Computed properties of TiZn2Sb (P4/mmm)

TiZn2Sb was modelled from TiCu2Sb (P4/mmm) by replacing Cu by Zn.

How was it computed?
Structure relaxed by r2SCAN in our DFT code. Relaxed separately: the hybrid HSE06 (our DFT code).

Computing times, on virtual CPUs of a shared AMD EPYC server
Method | k-points | One run
r2SCAN (our DFT code) | 9×9×9 | 25 s on 1 CPU
r2SCAN+SOC (our DFT code) | 9×9×9 | 72 s on 1 CPU
MS-B86bl (VASP) | 9×9×9 | not given
HSE06 (our DFT code) | 7×7×7 | 31 s on 2 CPUs
HISS (our DFT code) | 7×7×7 | 28 s on 2 CPUs
One run is the wall time to compute the 4-atom cell from scratch, at fixed geometry with those k-points, plus any analysis of its bands, orbitals and charges, which differs between methods.

The plasma energy is the unscreened one, from the bands' slopes on the Fermi surface, which was sampled on a fine grid of its own, and not on the k-mesh. It is not the plasmon's energy, which is shifted by transitions between bands. Among metals that have been measured, Drude fits to optical data mostly come within 10% of such values for simple and noble metals. They are up to about 40% lower for transition metals and their compounds, and lower still for strongly correlated ones. The mean over directions is a root mean square. The product ρλ of resistivity and mean free path follows from the Fermi surface alone, which was sampled on a fine grid of its own, and not on the k-mesh. It assumes one mean free path λ for all electrons, and gives neither ρ nor λ by itself. The smaller it is, the less resistivity a thin film's or wire's surfaces add. As a guide to real films it is rough: among metals that have been measured, fits to resistivity against thickness match it for some, and are larger for most, at times tenfold. The mean over directions is a harmonic one. HSE06 tends to make a metal's bands too wide and its moments too large, so a GGA is often nearer to measurement.

Where are the atoms?
The crystal is tetragonal (P4/mmm). Its primitive cell in extended XYZ format, in Å:
4
Lattice="4.0538 0 0 0 4.0538 0 0 0 4.1503" pbc="T T T"
Ti 0 0 0
Zn 0 2.027 2.075
Zn 2.027 0 2.075
Sb 2.027 2.027 0

What does the calculation predict?
Property | Method and value
Formation energy (eV/atom) | r2SCAN gives −0.103, HSE06 gives −0.109
Volume per atom (Å³) | r2SCAN gives 17.05, HSE06 gives 17.22
Drude plasma energy (mean over directions), in eV | r2SCAN gives 5.78
Resistivity times mean free path, ρλ (mean over directions), in 10⁻¹⁶ Ω m² | r2SCAN gives 9.9

It has no band gap in r2SCAN, and the states at the Fermi level are mainly Ti d. It has none in HSE06 or HISS either. BLYP in the program VASP disagrees on the volume per atom, giving 18.95 Å³.

What is known of its stability?
At 0 K, PBEsol in our DFT code finds an imaginary vibration in a supercell of 192 atoms, which may only come from too few k-points, though PBEsol in the program VASP finds no imaginary vibration at the zone centre.